Relaxed structures: Ti2Se

In Ti2Se, every Se atom was replaced by S or Te. Each began in the structure of Ti2Se, and the atoms and the lattice relaxed within its symmetry.

Ti2Se (P63/mmc), relaxed in LDA (VASP):
{"group": "P6_3/mmc", "cell": {"a": 3.208, "c": 11.126}, "sites": [["Se", "2b", 0, 0, 0.25], ["Ti", "4f", "1/3", "2/3", 0.0926]]}

Ti2Se (P63/mmc), relaxed in mBEEF (VASP):
{"group": "P6_3/mmc", "cell": {"a": 3.268, "c": 11.242}, "sites": [["Se", "2b", 0, 0, 0.25], ["Ti", "4f", "1/3", "2/3", 0.0926]]}

Ti2Se (P63/mmc), relaxed in HSE06 (our DFT code):
{"group": "P6_3/mmc", "cell": {"a": 3.252, "c": 11.235}, "sites": [["Se", "2b", 0, 0, 0.25], ["Ti", "4f", "1/3", "2/3", 0.0928]]}

Ti2S (P63/mmc), relaxed in LDA (VASP):
{"group": "P6_3/mmc", "cell": {"a": 3.135, "c": 10.684}, "sites": [["S", "2b", 0, 0, 0.25], ["Ti", "4f", "1/3", "2/3", 0.0989]]}

Ti2S (P63/mmc), relaxed in mBEEF (VASP):
{"group": "P6_3/mmc", "cell": {"a": 3.197, "c": 10.806}, "sites": [["S", "2b", 0, 0, 0.25], ["Ti", "4f", "1/3", "2/3", 0.0991]]}

Ti2Te (P63/mmc), relaxed in r2SCAN (our DFT code):
{"group": "P6_3/mmc", "cell": {"a": 3.419, "c": 11.957}, "sites": [["Te", "2b", 0, 0, 0.25], ["Ti", "4f", "1/3", "2/3", 0.086]]}

Ti2Te (P63/mmc), relaxed in PBEsol (our DFT code):
{"group": "P6_3/mmc", "cell": {"a": 3.357, "c": 11.94}, "sites": [["Te", "2b", 0, 0, 0.25], ["Ti", "4f", "1/3", "2/3", 0.0853]]}

Ti2Te (P63/mmc), relaxed in LDA (VASP):
{"group": "P6_3/mmc", "cell": {"a": 3.333, "c": 11.819}, "sites": [["Te", "2b", 0, 0, 0.25], ["Ti", "4f", "1/3", "2/3", 0.0848]]}

Ti2Te (P63/mmc), relaxed in r2SCAN+SOC (our DFT code):
{"group": "P6_3/mmc", "cell": {"a": 3.42, "c": 11.956}, "sites": [["Te", "2b", 0, 0, 0.25], ["Ti", "4f", "1/3", "2/3", 0.0859]]}

Ti2Te (P63/mmc), relaxed in mBEEF (VASP):
{"group": "P6_3/mmc", "cell": {"a": 3.383, "c": 11.893}, "sites": [["Te", "2b", 0, 0, 0.25], ["Ti", "4f", "1/3", "2/3", 0.0859]]}

Ti2Te (P63/mmc), relaxed in HSE06 (our DFT code):
{"group": "P6_3/mmc", "cell": {"a": 3.383, "c": 11.922}, "sites": [["Te", "2b", 0, 0, 0.25], ["Ti", "4f", "1/3", "2/3", 0.0857]]}

Ti2S (P63/mmc), held on the lattice of Ti2Se, relaxed in r2SCAN (our DFT code):
{"group": "P6_3/mmc", "cell": {"a": 3.284, "c": 11.271}, "sites": [["S", "2b", 0, 0, 0.25], ["Ti", "4f", "1/3", "2/3", 0.1002]]}

Ti2S (P63/mmc), held on the lattice of Ti2Se, relaxed in PBEsol (our DFT code):
{"group": "P6_3/mmc", "cell": {"a": 3.233, "c": 11.229}, "sites": [["S", "2b", 0, 0, 0.25], ["Ti", "4f", "1/3", "2/3", 0.101]]}

Ti2S (P63/mmc), held on the lattice of Ti2Se, relaxed in LDA (VASP):
{"group": "P6_3/mmc", "cell": {"a": 3.208, "c": 11.126}, "sites": [["S", "2b", 0, 0, 0.25], ["Ti", "4f", "1/3", "2/3", 0.1002]]}

Ti2S (P63/mmc), held on the lattice of Ti2Se, relaxed in r2SCAN+SOC (our DFT code):
{"group": "P6_3/mmc", "cell": {"a": 3.284, "c": 11.271}, "sites": [["S", "2b", 0, 0, 0.25], ["Ti", "4f", "1/3", "2/3", 0.1003]]}

Ti2S (P63/mmc), held on the lattice of Ti2Se, relaxed in mBEEF (VASP):
{"group": "P6_3/mmc", "cell": {"a": 3.268, "c": 11.239}, "sites": [["S", "2b", 0, 0, 0.25], ["Ti", "4f", "1/3", "2/3", 0.0994]]}

Ti2S (P63/mmc), held on the lattice of Ti2Se, relaxed in HSE06 (our DFT code):
{"group": "P6_3/mmc", "cell": {"a": 3.253, "c": 11.233}, "sites": [["S", "2b", 0, 0, 0.25], ["Ti", "4f", "1/3", "2/3", 0.0994]]}
